Relaxed structures: GaN

The crystal structure of GaN was changed from wurtzite to NiAs type, zinc blende or WC type. The composition was held, and the atoms and the lattice relaxed within each structure's symmetry.

GaN (P63/mmc), unstable to distortion according to a learned potential, relaxed in PBEsol (VASP):
{"group": "P6_3/mmc", "cell": {"a": 2.971, "c": 5.044}, "sites": [["Ga", "2a", 0, 0, 0], ["N", "2c", "1/3", "2/3", 0.25]]}

GaN (P-6m2), unstable to distortion according to a learned potential, relaxed in PBEsol (VASP):
{"group": "P-6m2", "cell": {"a": 2.942, "c": 2.657}, "sites": [["Ga", "1a", 0, 0, 0], ["N", "1d", "1/3", "2/3", 0.5]]}
